Relaxed structures: SrRh2SiGe

The Si and Ge atoms of SrRh2SiGe were arranged in different patterns on the sites that they share. All patterns used one cell of 15 atoms with 6 of these sites, and the atoms and the lattice relaxed.

SrRh2SiGe (Fmm2), I4mm order, relaxed in r2SCAN:
{"group": "Fmm2", "cell": {"a": 5.869, "b": 5.871, "c": 10.742}, "sites": [["Ge", "4a", 0, 0, 0.6312], ["Rh", "8b", 0.25, 0.25, 0.2549], ["Si", "4a", 0, 0, 0.3606], ["Sr", "4a", 0, 0, 0.0005]]}

SrRh2SiGe (Fmm2), I4mm order, relaxed in PBEsol:
{"group": "Fmm2", "cell": {"a": 5.837, "b": 5.837, "c": 10.55}, "sites": [["Ge", "4a", 0, 0, 0.628], ["Rh", "8b", 0.25, 0.25, 0.2548], ["Si", "4a", 0, 0, 0.3638], ["Sr", "4a", 0, 0, 0.0005]]}

SrRh2SiGe (Fmm2), Fmm2 order, relaxed in PBEsol:
{"group": "Fmm2", "cell": {"a": 5.839, "b": 17.519, "c": 10.541}, "sites": [["Ge", "4a", 0, 0, 0.0437], ["Ge", "8c", 0, 0.1665, 0.7918], ["Rh", "8b", 0.25, 0.25, 0.4189], ["Rh", "16e", 0.2484, 0.0834, 0.4178], ["Si", "4a", 0, 0, 0.3082], ["Si", "8c", 0, 0.1668, 0.5277], ["Sr", "4a", 0, 0, 0.667], ["Sr", "8c", 0, 0.1667, 0.1666]]}

SrRh2SiGe (Cm), relaxed in PBEsol:
{"group": "Cm", "cell": {"a": 10.558, "b": 5.838, "c": 10.232, "beta": 121.05}, "sites": [["Ge", "2a", 0.2049, 0.5, 0.6664], ["Ge", "2a", 0.2913, 0, 0.3329], ["Ge", "2a", 0.4641, 0.5, 0.6668], ["Rh", "4b", 0.0004, 0.2492, 0.4973], ["Rh", "4b", 0.1698, 0.25, 0.8374], ["Rh", "4b", 0.3342, 0.2507, 0.1652], ["Si", "2a", 0.0277, 0, 0.3327], ["Si", "2a", 0.1377, 0.5, 0.0005], ["Si", "2a", 0.3654, 0, 0.0008], ["Sr", "2a", 0.0007, 0, 0.0012], ["Sr", "2a", 0.165, 0.5, 0.3303], ["Sr", "2a", 0.3344, 0, 0.6686]]}
